Relaxed structures: Na2La2Si3O10

In Na2La2Si3O10, every Na atom was replaced by Li, K or Ag. Each began in the structure of Na2La2Si3O10, and the atoms and the lattice relaxed within its symmetry.

Li2La2Si3O10 (I4/mmm), unstable to distortion according to a learned potential, relaxed in PBEsol:
{"group": "I4/mmm", "cell": {"a": 3.508, "c": 28.373}, "sites": [["La", "4e", 0, 0, 0.425], ["Li", "4e", 0, 0, 0.2772], ["O", "4c", 0, 0.5, 0], ["O", "4e", 0, 0, 0.0631], ["O", "4e", 0, 0, 0.2128], ["O", "8g", 0, 0.5, 0.1388], ["Si", "2a", 0, 0, 0], ["Si", "4e", 0, 0, 0.1563]]}

K2La2Si3O10 (I4/mmm), relaxed in PBEsol:
{"group": "I4/mmm", "cell": {"a": 3.583, "c": 30.233}, "sites": [["K", "4e", 0, 0, 0.2887], ["La", "4e", 0, 0, 0.4314], ["O", "4c", 0, 0.5, 0], ["O", "4e", 0, 0, 0.0585], ["O", "4e", 0, 0, 0.1958], ["O", "8g", 0, 0.5, 0.1271], ["Si", "2a", 0, 0, 0], ["Si", "4e", 0, 0, 0.1428]]}

Ag2La2Si3O10 (I4/mmm), relaxed in PBEsol:
{"group": "I4/mmm", "cell": {"a": 3.509, "c": 30.215}, "sites": [["Ag", "4e", 0, 0, 0.278], ["La", "4e", 0, 0, 0.4297], ["O", "4c", 0, 0.5, 0], ["O", "4e", 0, 0, 0.0593], ["O", "4e", 0, 0, 0.1999], ["O", "8g", 0, 0.5, 0.13], ["Si", "2a", 0, 0, 0], ["Si", "4e", 0, 0, 0.1462]]}

Ag2La2Si3O10 (I4/mmm), held on the lattice of Na2La2Si3O10, relaxed in r2SCAN:
{"group": "I4/mmm", "cell": {"a": 3.527, "c": 29.372}, "sites": [["Ag", "4e", 0, 0, 0.2813], ["La", "4e", 0, 0, 0.429], ["O", "4c", 0, 0.5, 0], ["O", "4e", 0, 0, 0.0601], ["O", "4e", 0, 0, 0.202], ["O", "8g", 0, 0.5, 0.1317], ["Si", "2a", 0, 0, 0], ["Si", "4e", 0, 0, 0.1476]]}

Ag2La2Si3O10 (I4/mmm), held on the lattice of Na2La2Si3O10, relaxed in PBEsol:
{"group": "I4/mmm", "cell": {"a": 3.531, "c": 29.146}, "sites": [["Ag", "4e", 0, 0, 0.2803], ["La", "4e", 0, 0, 0.4293], ["O", "4c", 0, 0.5, 0], ["O", "4e", 0, 0, 0.0607], ["O", "4e", 0, 0, 0.2017], ["O", "8g", 0, 0.5, 0.1307], ["Si", "2a", 0, 0, 0], ["Si", "4e", 0, 0, 0.1465]]}
